Relaxed structures: Ti2CoAl2

One point defect at a time was put into Ti2CoAl2: Al vacancy (12-fold site); Al vacancy (4-fold site); Ti-on-Co antisite. The perfect cell has 25 atoms. Its lattice was held, and the atoms relaxed.

Ti2CoAl2 (I4mm), relaxed in r2SCAN+rVV10:
{"group": "I4mm", "cell": {"a": 2.794, "c": 18.399}, "sites": [["Al", "2a", 0, 0, 0.0042], ["Al", "2a", 0, 0, 0.7827], ["Co", "2a", 0, 0, 0.2033], ["Ti", "2a", 0, 0, 0.3922], ["Ti", "2a", 0, 0, 0.6176]]}

A neutral Al vacancy (12-fold site) in Ti2CoAl2 (I4mm), 25-atom cell, relaxed in r2SCAN:
{"group": "I4", "cell": {"a": 6.258, "c": 18.445}, "sites": [["Al", "2a", 0, 0, 0.2151], ["Al", "8c", 0.0971, 0.7031, 0.4962], ["Al", "8c", 0.0998, 0.7004, 0.7171], ["Co", "2a", 0, 0, 0.7998], ["Co", "8c", 0.099, 0.7003, 0.2966], ["Ti", "2a", 0, 0, 0.381], ["Ti", "2a", 0, 0, 0.6098], ["Ti", "8c", 0.0994, 0.6979, 0.1072], ["Ti", "8c", 0.1013, 0.6984, 0.8826]]}

A neutral Al vacancy (12-fold site) in Ti2CoAl2 (I4mm), 25-atom cell, relaxed in PBEsol:
{"group": "I4", "cell": {"a": 6.245, "c": 18.274}, "sites": [["Al", "2a", 0, 0, 0.2151], ["Al", "8c", 0.0983, 0.7028, 0.496], ["Al", "8c", 0.1, 0.7003, 0.717], ["Co", "2a", 0, 0, 0.7999], ["Co", "8c", 0.0988, 0.7001, 0.2975], ["Ti", "2a", 0, 0, 0.3808], ["Ti", "2a", 0, 0, 0.6094], ["Ti", "8c", 0.0988, 0.6983, 0.1066], ["Ti", "8c", 0.1007, 0.6992, 0.8827]]}

A neutral Al vacancy (12-fold site) in Ti2CoAl2 (I4mm), 25-atom cell, relaxed in r2SCAN+rVV10:
{"group": "I4", "cell": {"a": 6.247, "c": 18.399}, "sites": [["Al", "2a", 0, 0, 0.2152], ["Al", "8c", 0.0975, 0.703, 0.4961], ["Al", "8c", 0.0998, 0.7004, 0.7171], ["Co", "2a", 0, 0, 0.7997], ["Co", "8c", 0.099, 0.7002, 0.2966], ["Ti", "2a", 0, 0, 0.381], ["Ti", "2a", 0, 0, 0.6097], ["Ti", "8c", 0.0993, 0.6981, 0.1071], ["Ti", "8c", 0.1012, 0.6986, 0.8828]]}

A neutral Al vacancy (4-fold site) in Ti2CoAl2 (I4mm), 25-atom cell, relaxed in r2SCAN:
{"group": "I4", "cell": {"a": 6.258, "c": 18.445}, "sites": [["Al", "2a", 0, 0, 0.9973], ["Al", "8c", 0.0996, 0.701, 0.4962], ["Al", "8c", 0.1036, 0.6981, 0.7184], ["Co", "2a", 0, 0, 0.7964], ["Co", "8c", 0.1001, 0.7004, 0.2973], ["Ti", "2a", 0, 0, 0.3786], ["Ti", "2a", 0, 0, 0.608], ["Ti", "8c", 0.0975, 0.6992, 0.8814], ["Ti", "8c", 0.0995, 0.6977, 0.1073]]}

A neutral Al vacancy (4-fold site) in Ti2CoAl2 (I4mm), 25-atom cell, relaxed in PBEsol:
{"group": "I4", "cell": {"a": 6.245, "c": 18.274}, "sites": [["Al", "2a", 0, 0, 0.9972], ["Al", "8c", 0.0996, 0.701, 0.4961], ["Al", "8c", 0.1043, 0.6977, 0.7182], ["Co", "2a", 0, 0, 0.7968], ["Co", "8c", 0.0999, 0.701, 0.2979], ["Ti", "2a", 0, 0, 0.3789], ["Ti", "2a", 0, 0, 0.608], ["Ti", "8c", 0.0974, 0.6993, 0.8812], ["Ti", "8c", 0.0992, 0.6981, 0.107]]}

A neutral Al vacancy (4-fold site) in Ti2CoAl2 (I4mm), 25-atom cell, relaxed in r2SCAN+rVV10:
{"group": "I4", "cell": {"a": 6.247, "c": 18.399}, "sites": [["Al", "2a", 0, 0, 0.9973], ["Al", "8c", 0.0996, 0.7009, 0.4962], ["Al", "8c", 0.1037, 0.698, 0.7184], ["Co", "2a", 0, 0, 0.7964], ["Co", "8c", 0.1, 0.7007, 0.2972], ["Ti", "2a", 0, 0, 0.3787], ["Ti", "2a", 0, 0, 0.6081], ["Ti", "8c", 0.0976, 0.6991, 0.8814], ["Ti", "8c", 0.0994, 0.698, 0.1074]]}

A neutral Ti-on-Co antisite in Ti2CoAl2 (I4mm), 25-atom cell, relaxed in r2SCAN:
{"group": "I4", "cell": {"a": 6.258, "c": 18.445}, "sites": [["Al", "2a", 0, 0, 0.3917], ["Al", "2a", 0, 0, 0.6161], ["Al", "8c", 0.0985, 0.7029, 0.8982], ["Al", "8c", 0.1035, 0.6928, 0.114], ["Co", "8c", 0.0971, 0.6996, 0.6952], ["Ti", "2a", 0, 0, 0.0086], ["Ti", "2a", 0, 0, 0.2058], ["Ti", "2a", 0, 0, 0.7802], ["Ti", "8c", 0.1013, 0.7015, 0.5049], ["Ti", "8c", 0.1103, 0.6855, 0.2872]]}

A neutral Ti-on-Co antisite in Ti2CoAl2 (I4mm), 25-atom cell, relaxed in PBEsol:
{"group": "I4", "cell": {"a": 6.245, "c": 18.274}, "sites": [["Al", "2a", 0, 0, 0.3915], ["Al", "2a", 0, 0, 0.6159], ["Al", "8c", 0.0986, 0.7027, 0.8981], ["Al", "8c", 0.1031, 0.6932, 0.1139], ["Co", "8c", 0.0979, 0.6997, 0.6957], ["Ti", "2a", 0, 0, 0.0083], ["Ti", "2a", 0, 0, 0.2065], ["Ti", "2a", 0, 0, 0.7805], ["Ti", "8c", 0.1011, 0.7017, 0.5046], ["Ti", "8c", 0.1101, 0.685, 0.287]]}

A neutral Ti-on-Co antisite in Ti2CoAl2 (I4mm), 25-atom cell, relaxed in r2SCAN+rVV10:
{"group": "I4", "cell": {"a": 6.247, "c": 18.399}, "sites": [["Al", "2a", 0, 0, 0.3917], ["Al", "2a", 0, 0, 0.6161], ["Al", "8c", 0.0986, 0.7028, 0.8981], ["Al", "8c", 0.1035, 0.6929, 0.1139], ["Co", "8c", 0.0973, 0.6996, 0.6952], ["Ti", "2a", 0, 0, 0.0085], ["Ti", "2a", 0, 0, 0.2057], ["Ti", "2a", 0, 0, 0.7804], ["Ti", "8c", 0.1012, 0.7015, 0.5049], ["Ti", "8c", 0.1101, 0.6855, 0.2872]]}
